Computed properties of La3Rh2ZnGa2 (Cm)

This crystal was modelled from La3Rh2In3 (P-62m) by replacing 66.7% of the In by Ga in an ordered pattern, then replacing In by Zn, then rearranging the Ga and Zn atoms into a pattern of space group Cm.

The geometry is from PBEsol (our DFT code, 420 eV cutoff) under symmetry constraints. Single-point runs followed with the hybrid HSE06 (our DFT code).

Computing times, on virtual CPUs of a shared AMD EPYC server
Method | k-points | One run
PBEsol (our DFT code) | 5×5×5 | 3.1 min on 1 CPU
HSE06 (our DFT code) | 5×5×5 | 3.1 min on 12 CPUs
HSE12s (our DFT code) | 5×5×5 | 3 min on 12 CPUs
One run is the wall time to compute the 16-atom cell from scratch, at fixed geometry with those k-points, plus any analysis of its bands, orbitals and charges, which differs between methods.

HSE06 tends to make a metal's bands too wide and its moments too large, so a GGA is often nearer to measurement. The density of states is a broadened average over interpolated bands, and can be 20% or more from the value at the Fermi level itself. The k-mesh alone can make changes of about 3% in the density of states, so its trend here is hardly resolved.

Method | Formation energy (eV/atom) | Volume per atom (Å³) | Density of states within 0.4 eV of E_F (states/eV per atom)
PBEsol | −0.578 | 22.21 | 0.77
HSE06 | n/a | n/a | 0.61

It has no band gap in PBEsol, and the states at the Fermi level are mainly La d and Ga p. It has none in HSE06 or HSE12s either. PBEsol in the program GPAW has no result, as it didn't converge within the allowed steps. r2SCAN in the program GPAW has no result, as it didn't converge within the allowed steps.

At 0 K, the machine-learned potential PET-OMat-S finds no imaginary vibration at the zone centre.

The crystal is monoclinic (Cm). Its primitive cell in extended XYZ format, in Å:
16
Lattice="-7.123 -0.0582 0 0 0 -8.1285 3.529 -6.1082 -4.0642" pbc="T T T"
Rh 0.011 -4.012 -10.161
Rh 0.013 -4.103 -6.096
Rh -3.618 -2.073 -2.032
Rh -3.64 -2.112 -6.096
Ga 2.69 -4.675 -10.161
Ga 2.697 -4.693 -6.096
Ga -1.837 -6.129 -10.161
Ga -0.939 -1.552 -6.096
Zn -1.878 -6.133 -6.096
Zn -0.889 -1.461 -2.032
La 1.408 -2.451 -4.083
La 1.408 -2.451 -8.11
La 0.674 -6.131 -12.187
La 0.674 -6.131 -8.134
La -2.166 -3.704 -4.044
La -2.166 -3.704 -8.149